Relaxed structures: In4Se3S

In In4Se3S, one Se atom in 18 (site 2 of 3) was replaced by As, Te or Bi. All runs used one cell of 48 atoms, in which the atoms and the lattice relaxed.

In4Se3S (P-6m2), relaxed in r2SCAN+D3(BJ):
{"group": "P-6m2", "cell": {"a": 3.983, "c": 33.594}, "sites": [["In", "2h", "1/3", "2/3", 0.2046], ["In", "2h", "1/3", "2/3", 0.2874], ["In", "2i", "2/3", "1/3", 0.0416], ["In", "2i", "2/3", "1/3", 0.4586], ["S", "2h", "1/3", "2/3", 0.0743], ["Se", "2h", "1/3", "2/3", 0.4204], ["Se", "2i", "2/3", "1/3", 0.1664], ["Se", "2i", "2/3", "1/3", 0.3256]]}

In4Se3S (P-6m2), relaxed in rVV10:
{"group": "P-6m2", "cell": {"a": 4.068, "c": 33.465}, "sites": [["In", "2h", "1/3", "2/3", 0.2036], ["In", "2h", "1/3", "2/3", 0.2883], ["In", "2i", "2/3", "1/3", 0.0425], ["In", "2i", "2/3", "1/3", 0.4577], ["S", "2h", "1/3", "2/3", 0.0757], ["Se", "2h", "1/3", "2/3", 0.4185], ["Se", "2i", "2/3", "1/3", 0.1646], ["Se", "2i", "2/3", "1/3", 0.3274]]}

In4Se3S (P-6m2), relaxed in r2SCAN+rVV10:
{"group": "P-6m2", "cell": {"a": 3.98, "c": 33.542}, "sites": [["In", "2h", "1/3", "2/3", 0.2045], ["In", "2h", "1/3", "2/3", 0.2875], ["In", "2i", "2/3", "1/3", 0.0417], ["In", "2i", "2/3", "1/3", 0.4585], ["S", "2h", "1/3", "2/3", 0.0746], ["Se", "2h", "1/3", "2/3", 0.4201], ["Se", "2i", "2/3", "1/3", 0.1662], ["Se", "2i", "2/3", "1/3", 0.326]]}

In4Se3S (P-6m2), relaxed in HSE06+D3(BJ):
{"group": "P-6m2", "cell": {"a": 3.944, "c": 32.719}, "sites": [["In", "2h", "1/3", "2/3", 0.0424], ["In", "2h", "1/3", "2/3", 0.4578], ["In", "2i", "2/3", "1/3", 0.2041], ["In", "2i", "2/3", "1/3", 0.2885], ["S", "2i", "2/3", "1/3", 0.0759], ["Se", "2h", "1/3", "2/3", 0.165], ["Se", "2h", "1/3", "2/3", 0.3278], ["Se", "2i", "2/3", "1/3", 0.4185]]}

As substituting for Se (site 2 of 3) in In4Se3S (P-6m2), 1 in 18, spin-polarized, relaxed in r2SCAN+D3(BJ):
{"group": "P31m", "cell": {"a": 6.935, "c": 33.17}, "sites": [["As", "1a", 0, 0, 0.328], ["In", "1a", 0, 0, 0.0434], ["In", "1a", 0, 0, 0.4562], ["In", "1a", 0, 0, 0.54], ["In", "1a", 0, 0, 0.9591], ["In", "2b", "1/3", "2/3", 0.0434], ["In", "2b", "1/3", "2/3", 0.4556], ["In", "2b", "1/3", "2/3", 0.5396], ["In", "2b", "1/3", "2/3", 0.9591], ["In", "3c", 0, 0.3239, 0.2902], ["In", "3c", 0, 0.3333, 0.7955], ["In", "3c", 0, 0.3333, 0.7116], ["In", "3c", 0, 0.3353, 0.206], ["S", "3c", 0, 0.3333, 0.0759], ["S", "3c", 0, 0.3333, 0.9263], ["Se", "1a", 0, 0, 0.1681], ["Se", "1a", 0, 0, 0.6732], ["Se", "1a", 0, 0, 0.8338], ["Se", "2b", "1/3", "2/3", 0.1671], ["Se", "2b", "1/3", "2/3", 0.3253], ["Se", "2b", "1/3", "2/3", 0.6732], ["Se", "2b", "1/3", "2/3", 0.8338], ["Se", "3c", 0, 0.332, 0.4176], ["Se", "3c", 0, 0.3339, 0.5782]]}

As substituting for Se (site 2 of 3) in In4Se3S (P-6m2), 1 in 18, spin-polarized, relaxed in rVV10:
{"group": "P31m", "cell": {"a": 7.08, "c": 33.147}, "sites": [["As", "1a", 0, 0, 0.3301], ["In", "1a", 0, 0, 0.0439], ["In", "1a", 0, 0, 0.4563], ["In", "1a", 0, 0, 0.5417], ["In", "1a", 0, 0, 0.958], ["In", "2b", "1/3", "2/3", 0.0438], ["In", "2b", "1/3", "2/3", 0.4553], ["In", "2b", "1/3", "2/3", 0.541], ["In", "2b", "1/3", "2/3", 0.9579], ["In", "3c", 0, 0.3222, 0.2906], ["In", "3c", 0, 0.3333, 0.7965], ["In", "3c", 0, 0.3333, 0.711], ["In", "3c", 0, 0.3353, 0.2047], ["S", "3c", 0, 0.3333, 0.0767], ["S", "3c", 0, 0.3334, 0.9246], ["Se", "1a", 0, 0, 0.1659], ["Se", "1a", 0, 0, 0.6717], ["Se", "1a", 0, 0, 0.8356], ["Se", "2b", "1/3", "2/3", 0.1649], ["Se", "2b", "1/3", "2/3", 0.3262], ["Se", "2b", "1/3", "2/3", 0.6718], ["Se", "2b", "1/3", "2/3", 0.8355], ["Se", "3c", 0, 0.3314, 0.4166], ["Se", "3c", 0, 0.3342, 0.5805]]}

As substituting for Se (site 2 of 3) in In4Se3S (P-6m2), 1 in 18, spin-polarized, relaxed in r2SCAN+rVV10:
{"group": "P31m", "cell": {"a": 6.928, "c": 33.132}, "sites": [["As", "1a", 0, 0, 0.3282], ["In", "1a", 0, 0, 0.0435], ["In", "1a", 0, 0, 0.4561], ["In", "1a", 0, 0, 0.5401], ["In", "1a", 0, 0, 0.9591], ["In", "2b", "1/3", "2/3", 0.0435], ["In", "2b", "1/3", "2/3", 0.4555], ["In", "2b", "1/3", "2/3", 0.5396], ["In", "2b", "1/3", "2/3", 0.9591], ["In", "3c", 0, 0.324, 0.2902], ["In", "3c", 0, 0.3333, 0.7956], ["In", "3c", 0, 0.3333, 0.7115], ["In", "3c", 0, 0.3354, 0.2059], ["S", "3c", 0, 0.3333, 0.0762], ["S", "3c", 0, 0.3333, 0.9261], ["Se", "1a", 0, 0, 0.1679], ["Se", "1a", 0, 0, 0.6729], ["Se", "1a", 0, 0, 0.834], ["Se", "2b", "1/3", "2/3", 0.1669], ["Se", "2b", "1/3", "2/3", 0.3255], ["Se", "2b", "1/3", "2/3", 0.673], ["Se", "2b", "1/3", "2/3", 0.834], ["Se", "3c", 0, 0.332, 0.4174], ["Se", "3c", 0, 0.334, 0.5784]]}

Te substituting for Se (site 2 of 3) in In4Se3S (P-6m2), 1 in 18, relaxed in r2SCAN+D3(BJ):
{"group": "P31m", "cell": {"a": 6.922, "c": 33.692}, "sites": [["In", "1a", 0, 0, 0.0407], ["In", "1a", 0, 0, 0.4603], ["In", "1a", 0, 0, 0.543], ["In", "1a", 0, 0, 0.9577], ["In", "2b", "1/3", "2/3", 0.0407], ["In", "2b", "1/3", "2/3", 0.4607], ["In", "2b", "1/3", "2/3", 0.5433], ["In", "2b", "1/3", "2/3", 0.9577], ["In", "3c", 0, 0.3333, 0.7131], ["In", "3c", 0, 0.3334, 0.7958], ["In", "3c", 0, 0.3363, 0.2026], ["In", "3c", 0, 0.3428, 0.2851], ["S", "3c", 0, 0.3331, 0.0731], ["S", "3c", 0, 0.3334, 0.9253], ["Se", "1a", 0, 0, 0.1658], ["Se", "1a", 0, 0, 0.6752], ["Se", "1a", 0, 0, 0.8336], ["Se", "2b", "1/3", "2/3", 0.1642], ["Se", "2b", "1/3", "2/3", 0.324], ["Se", "2b", "1/3", "2/3", 0.6752], ["Se", "2b", "1/3", "2/3", 0.8336], ["Se", "3c", 0, 0.3328, 0.5811], ["Se", "3c", 0, 0.3345, 0.4226], ["Te", "1a", 0, 0, 0.3292]]}

Te substituting for Se (site 2 of 3) in In4Se3S (P-6m2), 1 in 18, relaxed in rVV10:
{"group": "P31m", "cell": {"a": 7.068, "c": 33.564}, "sites": [["In", "1a", 0, 0, 0.0415], ["In", "1a", 0, 0, 0.4594], ["In", "1a", 0, 0, 0.5439], ["In", "1a", 0, 0, 0.9568], ["In", "2b", "1/3", "2/3", 0.0416], ["In", "2b", "1/3", "2/3", 0.4597], ["In", "2b", "1/3", "2/3", 0.5441], ["In", "2b", "1/3", "2/3", 0.9568], ["In", "3c", 0, 0.3333, 0.7124], ["In", "3c", 0, 0.3334, 0.7968], ["In", "3c", 0, 0.3364, 0.2016], ["In", "3c", 0, 0.3431, 0.2859], ["S", "3c", 0, 0.3331, 0.0745], ["S", "3c", 0, 0.3334, 0.9239], ["Se", "1a", 0, 0, 0.164], ["Se", "1a", 0, 0, 0.6735], ["Se", "1a", 0, 0, 0.8355], ["Se", "2b", "1/3", "2/3", 0.1623], ["Se", "2b", "1/3", "2/3", 0.3258], ["Se", "2b", "1/3", "2/3", 0.6735], ["Se", "2b", "1/3", "2/3", 0.8355], ["Se", "3c", 0, 0.3329, 0.5829], ["Se", "3c", 0, 0.3345, 0.4207], ["Te", "1a", 0, 0, 0.3307]]}

Te substituting for Se (site 2 of 3) in In4Se3S (P-6m2), 1 in 18, relaxed in r2SCAN+rVV10:
{"group": "P31m", "cell": {"a": 6.914, "c": 33.657}, "sites": [["In", "1a", 0, 0, 0.0407], ["In", "1a", 0, 0, 0.4602], ["In", "1a", 0, 0, 0.543], ["In", "1a", 0, 0, 0.9576], ["In", "2b", "1/3", "2/3", 0.0408], ["In", "2b", "1/3", "2/3", 0.4607], ["In", "2b", "1/3", "2/3", 0.5434], ["In", "2b", "1/3", "2/3", 0.9577], ["In", "3c", 0, 0.3334, 0.7132], ["In", "3c", 0, 0.3334, 0.7959], ["In", "3c", 0, 0.3365, 0.2024], ["In", "3c", 0, 0.3431, 0.2851], ["S", "3c", 0, 0.3331, 0.0733], ["S", "3c", 0, 0.3334, 0.925], ["Se", "1a", 0, 0, 0.1655], ["Se", "1a", 0, 0, 0.675], ["Se", "1a", 0, 0, 0.8339], ["Se", "2b", "1/3", "2/3", 0.1639], ["Se", "2b", "1/3", "2/3", 0.3241], ["Se", "2b", "1/3", "2/3", 0.675], ["Se", "2b", "1/3", "2/3", 0.8339], ["Se", "3c", 0, 0.3328, 0.5814], ["Se", "3c", 0, 0.3346, 0.4224], ["Te", "1a", 0, 0, 0.3293]]}

Te substituting for Se (site 2 of 3) in In4Se3S (P-6m2), 1 in 18, relaxed in HSE06+D3(BJ):
{"group": "P31m", "cell": {"a": 6.85, "c": 32.813}, "sites": [["In", "1a", 0, 0, 0.0415], ["In", "1a", 0, 0, 0.4592], ["In", "1a", 0, 0, 0.5434], ["In", "1a", 0, 0, 0.9569], ["In", "2b", "1/3", "2/3", 0.0416], ["In", "2b", "1/3", "2/3", 0.4597], ["In", "2b", "1/3", "2/3", 0.5439], ["In", "2b", "1/3", "2/3", 0.957], ["In", "3c", 0, 0.3334, 0.7121], ["In", "3c", 0, 0.3334, 0.7963], ["In", "3c", 0, 0.3371, 0.2023], ["In", "3c", 0, 0.3444, 0.2863], ["S", "3c", 0, 0.333, 0.0747], ["S", "3c", 0, 0.3335, 0.9238], ["Se", "1a", 0, 0, 0.1647], ["Se", "1a", 0, 0, 0.6732], ["Se", "1a", 0, 0, 0.8351], ["Se", "2b", "1/3", "2/3", 0.1627], ["Se", "2b", "1/3", "2/3", 0.3265], ["Se", "2b", "1/3", "2/3", 0.6731], ["Se", "2b", "1/3", "2/3", 0.8351], ["Se", "3c", 0, 0.3327, 0.5827], ["Se", "3c", 0, 0.3348, 0.4205], ["Te", "1a", 0, 0, 0.3309]]}

Bi substituting for Se (site 2 of 3) in In4Se3S (P-6m2), 1 in 18, relaxed in r2SCAN+D3(BJ):
{"group": "P31m", "cell": {"a": 6.908, "c": 33.86}, "sites": [["Bi", "1a", 0, 0, 0.3374], ["In", "1a", 0, 0, 0.0402], ["In", "1a", 0, 0, 0.462], ["In", "1a", 0, 0, 0.5442], ["In", "1a", 0, 0, 0.9576], ["In", "2b", "1/3", "2/3", 0.0401], ["In", "2b", "1/3", "2/3", 0.4622], ["In", "2b", "1/3", "2/3", 0.5444], ["In", "2b", "1/3", "2/3", 0.9575], ["In", "3c", 0, 0.3237, 0.283], ["In", "3c", 0, 0.3333, 0.7137], ["In", "3c", 0, 0.3333, 0.796], ["In", "3c", 0, 0.3347, 0.2008], ["S", "3c", 0, 0.3333, 0.9251], ["S", "3c", 0, 0.3333, 0.0723], ["Se", "1a", 0, 0, 0.1632], ["Se", "1a", 0, 0, 0.6758], ["Se", "1a", 0, 0, 0.8337], ["Se", "2b", "1/3", "2/3", 0.1627], ["Se", "2b", "1/3", "2/3", 0.3207], ["Se", "2b", "1/3", "2/3", 0.6758], ["Se", "2b", "1/3", "2/3", 0.8337], ["Se", "3c", 0, 0.3329, 0.5822], ["Se", "3c", 0, 0.3343, 0.4241]]}

Bi substituting for Se (site 2 of 3) in In4Se3S (P-6m2), 1 in 18, relaxed in rVV10:
{"group": "P31m", "cell": {"a": 7.093, "c": 33.421}, "sites": [["Bi", "1a", 0, 0, 0.3378], ["In", "1a", 0, 0, 0.0419], ["In", "1a", 0, 0, 0.4604], ["In", "1a", 0, 0, 0.545], ["In", "1a", 0, 0, 0.9567], ["In", "2b", "1/3", "2/3", 0.042], ["In", "2b", "1/3", "2/3", 0.4591], ["In", "2b", "1/3", "2/3", 0.5441], ["In", "2b", "1/3", "2/3", 0.9567], ["In", "3c", 0, 0.3287, 0.2859], ["In", "3c", 0, 0.3333, 0.7972], ["In", "3c", 0, 0.3333, 0.7123], ["In", "3c", 0, 0.3361, 0.2009], ["S", "3c", 0, 0.3332, 0.0744], ["S", "3c", 0, 0.3334, 0.9239], ["Se", "1a", 0, 0, 0.163], ["Se", "1a", 0, 0, 0.6735], ["Se", "1a", 0, 0, 0.8357], ["Se", "2b", "1/3", "2/3", 0.1615], ["Se", "2b", "1/3", "2/3", 0.3232], ["Se", "2b", "1/3", "2/3", 0.6735], ["Se", "2b", "1/3", "2/3", 0.8357], ["Se", "3c", 0, 0.3317, 0.4205], ["Se", "3c", 0, 0.3343, 0.5831]]}

Bi substituting for Se (site 2 of 3) in In4Se3S (P-6m2), 1 in 18, relaxed in r2SCAN+rVV10:
{"group": "P31m", "cell": {"a": 6.901, "c": 33.809}, "sites": [["Bi", "1a", 0, 0, 0.3375], ["In", "1a", 0, 0, 0.0401], ["In", "1a", 0, 0, 0.462], ["In", "1a", 0, 0, 0.5444], ["In", "1a", 0, 0, 0.9574], ["In", "2b", "1/3", "2/3", 0.0401], ["In", "2b", "1/3", "2/3", 0.4622], ["In", "2b", "1/3", "2/3", 0.5446], ["In", "2b", "1/3", "2/3", 0.9574], ["In", "3c", 0, 0.3238, 0.2831], ["In", "3c", 0, 0.3333, 0.7137], ["In", "3c", 0, 0.3333, 0.7961], ["In", "3c", 0, 0.3348, 0.2008], ["S", "3c", 0, 0.3333, 0.0724], ["S", "3c", 0, "1/3", 0.9247], ["Se", "1a", 0, 0, 0.163], ["Se", "1a", 0, 0, 0.6756], ["Se", "1a", 0, 0, 0.834], ["Se", "2b", "1/3", "2/3", 0.1624], ["Se", "2b", "1/3", "2/3", 0.3209], ["Se", "2b", "1/3", "2/3", 0.6756], ["Se", "2b", "1/3", "2/3", 0.834], ["Se", "3c", 0, 0.3329, 0.5825], ["Se", "3c", 0, 0.3343, 0.4239]]}

Bi substituting for Se (site 2 of 3) in In4Se3S (P-6m2), 1 in 18, relaxed in HSE06+D3(BJ):
{"group": "P31m", "cell": {"a": 6.831, "c": 32.988}, "sites": [["Bi", "1a", 0, 0, 0.3398], ["In", "1a", 0, 0, 0.0409], ["In", "1a", 0, 0, 0.4609], ["In", "1a", 0, 0, 0.5447], ["In", "1a", 0, 0, 0.9568], ["In", "2b", "1/3", "2/3", 0.0409], ["In", "2b", "1/3", "2/3", 0.4613], ["In", "2b", "1/3", "2/3", 0.545], ["In", "2b", "1/3", "2/3", 0.9568], ["In", "3c", 0, 0.3243, 0.2844], ["In", "3c", 0, 0.3333, 0.7126], ["In", "3c", 0, 0.3333, 0.7963], ["In", "3c", 0, 0.3349, 0.2007], ["S", "3c", 0, 0.3333, 0.0739], ["S", "3c", 0, 0.3334, 0.9234], ["Se", "1a", 0, 0, 0.1622], ["Se", "1a", 0, 0, 0.6736], ["Se", "1a", 0, 0, 0.8351], ["Se", "2b", "1/3", "2/3", 0.1615], ["Se", "2b", "1/3", "2/3", 0.3234], ["Se", "2b", "1/3", "2/3", 0.6736], ["Se", "2b", "1/3", "2/3", 0.8351], ["Se", "3c", 0, 0.3327, 0.5838], ["Se", "3c", 0, 0.3351, 0.4219]]}
